Tetragonal BaSr2Cr2O6 from first principles

The starting structure is that of Ba3In2O6 (I4/mmm), with In replaced by Cr, and the Ba on one of its sites replaced by Sr.

Method
VASP relaxed the atoms and the lattice in PBE+U, with PBE PAW potentials (O, Cr_pv, Sr_sv, Ba_sv_GW), a 520 eV cutoff, Gaussian smearing of 0.05 eV, U = 3.7 eV on Cr d and 6×6×6 k-points along the computed cell's own vectors. r2SCAN was run once at that geometry, with no U, from the same starting spins. Its potential for Cr has the 3p shell in the core. The spins are collinear and spin–orbit coupling is left out, so no moment has an orbital part. An atom's moment is the part within a sphere round it, so the atoms' moments needn't add up to the cell's. In a test, such moments on V to Ni lay typically 0.2 to 0.4 μB from measured ordered moments. In a test, a search of spin orders like the one below ended with antiparallel spins for three in four known antiferromagnets, and with parallel ones for seven in eight ferromagnets.

Computing times, on virtual CPUs of a shared server
Method | k-points | Work | Runs | Total CPU time
PBE+U (VASP) | 6×6×6 | 1 cell of 11 atoms, relaxed | 7 | 3.7 h
r2SCAN (VASP) | 6×6×6 | 1 cell of 11 atoms, fixed geometry | 1 | 17 min
A total includes any relaxation, mostly from another method's geometry, and further runs for band edges, spin states, other properties or references, whose cells and meshes can differ.

In a metal, r2SCAN tends to overstate moments. The PBE+U formation energy is against the pure elements, each relaxed by the same method but with no U on Cr. It includes the fitted corrections of Wang et al. (2021) that the Materials Project uses: −0.687 eV for each O and −1.999 eV for each Cr. In a test on known compounds, such values lay typically 0.05 eV per atom from measured enthalpies, and over 0.18 in one case of ten. It doesn't show whether the crystal is stable against other compounds.

Structure
The crystal is tetragonal (I4/mmm). Its 11-atom cell in POSCAR format:
BaSr2Cr2O6
1.0
0 -3.9795 0
-3.9795 0 0
1.9898 -1.9898 -10.3751
O Cr Sr Ba
6 2 2 1
Direct
0.8012 0.1988 0.3975
0.1988 0.8012 0.6025
0.4084 0.0916 0.1832
0.9084 0.5916 0.1832
0.5916 0.9084 0.8168
0.0916 0.4084 0.8168
0.8926 0.1074 0.2147
0.1074 0.8926 0.7853
0.6828 0.3172 0.6343
0.3172 0.6828 0.3657
0.5 0.5 0

Spin moments in μB, in the same order of atoms:
PBE+U: −0.01 −0.01 −0.01 −0.01 −0.01 −0.01 2.90 2.90 0.00 0.00 0.01
r2SCAN: 0.03 0.03 0.01 0.01 0.01 0.01 2.81 2.81 0.00 0.00 0.01

Results
Net spin moment of the 11-atom cell: PBE+U gives 6.00 μB, r2SCAN gives 6.00 μB
Formation energy: PBE+U gives −2.714 eV/atom
Volume: PBE+U gives 14.94 Å³ per atom

In PBE+U the state given has parallel spins, and no gap or one of under 0.1 eV. Its spins started with sizes of 4 μB on Cr. The crystal was first relaxed from a start with parallel spins, and two other patterns of signs were then tried at that geometry. The first state is the one given. The nearest other had antiparallel spins that cancel, and lay within 1 meV per atom of Cr of it, above or below. So small a difference leaves the true order open. The relaxation kept the symmetry of the atoms and their starting spins. Any distortions of under 0.02 Å were then averaged out.